Relaxed structures: Ga2PAs

One point defect at a time was put into Ga2PAs: P vacancy; As-on-P antisite; Ga vacancy (next to 1 As and 3 P). The perfect cell has 36 atoms. Its lattice was held, and the atoms relaxed.

A neutral P vacancy in Ga2PAs (P3m1), 36-atom cell, spin-polarized, relaxed in PBE (VASP):
{"group": "R3m", "cell": {"a": 11.893, "c": 19.605}, "sites": [["As", "9b", 0.1056, 0.2112, 0.1303], ["As", "9b", 0.1102, 0.2204, 0.4533], ["As", "9b", 0.1109, 0.2218, 0.7903], ["Ga", "3a", 0, 0, 0.2014], ["Ga", "3a", 0, 0, 0.5006], ["Ga", "3a", 0, 0, 0.8354], ["Ga", "9b", 0.1094, 0.2188, 0.0005], ["Ga", "9b", 0.1104, 0.2207, 0.6636], ["Ga", "9b", 0.1108, 0.2216, 0.3246], ["Ga", "18c", 0.0011, 0.3339, 0.1675], ["P", "3a", 0, 0, 0.6226], ["P", "3a", 0, 0, 0.958], ["P", "18c", 0.0028, 0.3361, 0.6236]]}

A neutral As-on-P antisite in Ga2PAs (P3m1), 36-atom cell, relaxed in PBE (VASP):
{"group": "R3m", "cell": {"a": 11.893, "c": 19.605}, "sites": [["As", "3a", 0, 0, 0.2912], ["As", "9b", 0.1098, 0.5549, 0.7904], ["As", "9b", 0.1102, 0.5551, 0.1252], ["As", "9b", 0.1111, 0.2222, 0.7912], ["Ga", "3a", 0, 0, 0.1654], ["Ga", "3a", 0, 0, 0.5023], ["Ga", "3a", 0, 0, 0.8362], ["Ga", "9b", 0.1054, 0.5527, 0.9986], ["Ga", "9b", 0.1105, 0.5552, 0.6638], ["Ga", "9b", 0.111, 0.5555, 0.3307], ["Ga", "18c", 0.0003, 0.3335, 0.8362], ["P", "3a", 0, 0, 0.6247], ["P", "3a", 0, 0, 0.9583], ["P", "18c", 0.0002, 0.3343, 0.2915]]}

A neutral Ga vacancy (next to 1 As and 3 P) in Ga2PAs (P3m1), 36-atom cell, relaxed in PBE (VASP):
{"group": "R3m", "cell": {"a": 11.893, "c": 19.605}, "sites": [["As", "3a", 0, 0, 0.2176], ["As", "3a", 0, 0, 0.5695], ["As", "3a", 0, 0, 0.9033], ["As", "18c", 0.0028, 0.335, 0.9024], ["Ga", "3a", 0, 0, 0.4423], ["Ga", "3a", 0, 0, 0.7756], ["Ga", "9b", 0.2084, 0.1042, 0.2803], ["Ga", "9b", 0.2209, 0.4418, 0.6175], ["Ga", "9b", 0.222, 0.4441, 0.2812], ["Ga", "18c", 0.0033, 0.3357, 0.7746], ["P", "9b", 0.2198, 0.1099, 0.0703], ["P", "9b", 0.2216, 0.1108, 0.4028], ["P", "9b", 0.2221, 0.111, 0.7364]]}
